Relaxed structures: WTaTe4

The amount of Sc in WTaTe4 was varied, by putting it in place of one W atom in cells of 54 and 24 atoms. In each cell the atoms and the lattice relaxed.

Sc substituting for W in WTaTe4 (P-6m2), 11.1% Sc, relaxed in rev-vdW-DF2 (VASP):
{"group": "P-6m2", "cell": {"a": 10.878, "c": 13.886}, "sites": [["Sc", "1a", 0, 0, 0], ["Ta", "3k", 0.0925, 0.5462, 0.5], ["Ta", "3k", 0.1113, 0.2227, 0.5], ["Ta", "3k", 0.4595, 0.2298, 0.5], ["Te", "2g", 0, 0, 0.3662], ["Te", "2h", "1/3", "2/3", 0.3773], ["Te", "2i", "2/3", "1/3", 0.3577], ["Te", "6n", 0.1145, 0.5573, 0.1328], ["Te", "6n", 0.1173, 0.2347, 0.1296], ["Te", "6n", 0.4423, 0.2212, 0.1267], ["Te", "12o", 0.3334, 0.0035, 0.3662], ["W", "1c", "1/3", "2/3", 0], ["W", "1e", "2/3", "1/3", 0], ["W", "6l", 0.0049, 0.3448, 0]]}

Sc substituting for W in WTaTe4 (P-6m2), 25% Sc, relaxed in rev-vdW-DF2 (VASP):
{"group": "P-6m2", "cell": {"a": 7.285, "c": 13.914}, "sites": [["Sc", "1c", "1/3", "2/3", 0], ["Ta", "1b", 0, 0, 0.5], ["Ta", "3k", 0.5105, 0.0211, 0.5], ["Te", "2g", 0, 0, 0.1126], ["Te", "2h", "1/3", "2/3", 0.3757], ["Te", "6n", 0.3305, 0.1653, 0.3647], ["Te", "6n", 0.5021, 0.0043, 0.1376], ["W", "3j", 0.3802, 0.1901, 0]]}
